Relaxed structures: RuFeGa2

In RuFeGa2 at 6 GPa, every Fe atom was replaced by Mn, Co, Ni or Cu. Each began in the structure of RuFeGa2, and the atoms and the lattice relaxed at 6 GPa within its symmetry.

RuFeGa2 (P4/mmm), at 6 GPa, spin-polarized, relaxed in LDA (VASP):
{"group": "P4/mmm", "cell": {"a": 2.883, "c": 5.742}, "sites": [["Fe", "1c", 0.5, 0.5, 0], ["Ga", "2g", 0, 0, 0.2366], ["Ru", "1d", 0.5, 0.5, 0.5]]}

RuMnGa2 (P4/mmm), at 6 GPa, spin-polarized, relaxed in PBE (GPAW):
{"group": "P4/mmm", "cell": {"a": 2.997, "c": 5.936}, "sites": [["Ga", "2g", 0, 0, 0.2558], ["Mn", "1c", 0.5, 0.5, 0], ["Ru", "1d", 0.5, 0.5, 0.5]]}

RuMnGa2 (P4/mmm), at 6 GPa, spin-polarized, relaxed in LDA (VASP):
{"group": "P4/mmm", "cell": {"a": 2.908, "c": 5.819}, "sites": [["Ga", "2g", 0, 0, 0.2479], ["Mn", "1c", 0.5, 0.5, 0], ["Ru", "1d", 0.5, 0.5, 0.5]]}

RuCoGa2 (P4/mmm), at 6 GPa, relaxed in PBE (GPAW):
{"group": "P4/mmm", "cell": {"a": 2.947, "c": 5.829}, "sites": [["Co", "1c", 0.5, 0.5, 0], ["Ga", "2g", 0, 0, 0.2408], ["Ru", "1d", 0.5, 0.5, 0.5]]}

RuCoGa2 (P4/mmm), at 6 GPa, relaxed in LDA (VASP):
{"group": "P4/mmm", "cell": {"a": 2.882, "c": 5.709}, "sites": [["Co", "1c", 0.5, 0.5, 0], ["Ga", "2g", 0, 0, 0.2375], ["Ru", "1d", 0.5, 0.5, 0.5]]}

RuNiGa2 (P4/mmm), at 6 GPa, relaxed in PBE (GPAW):
{"group": "P4/mmm", "cell": {"a": 3.006, "c": 5.679}, "sites": [["Ga", "2g", 0, 0, 0.2456], ["Ni", "1c", 0.5, 0.5, 0], ["Ru", "1d", 0.5, 0.5, 0.5]]}

RuNiGa2 (P4/mmm), at 6 GPa, relaxed in LDA (VASP):
{"group": "P4/mmm", "cell": {"a": 2.943, "c": 5.555}, "sites": [["Ga", "2g", 0, 0, 0.2426], ["Ni", "1c", 0.5, 0.5, 0], ["Ru", "1d", 0.5, 0.5, 0.5]]}

RuCuGa2 (P4/mmm), at 6 GPa, relaxed in PBE (GPAW):
{"group": "P4/mmm", "cell": {"a": 3.11, "c": 5.557}, "sites": [["Cu", "1c", 0.5, 0.5, 0], ["Ga", "2g", 0, 0, 0.2521], ["Ru", "1d", 0.5, 0.5, 0.5]]}

RuCuGa2 (P4/mmm), at 6 GPa, relaxed in LDA (VASP):
{"group": "P4/mmm", "cell": {"a": 3.048, "c": 5.407}, "sites": [["Cu", "1c", 0.5, 0.5, 0], ["Ga", "2g", 0, 0, 0.249], ["Ru", "1d", 0.5, 0.5, 0.5]]}
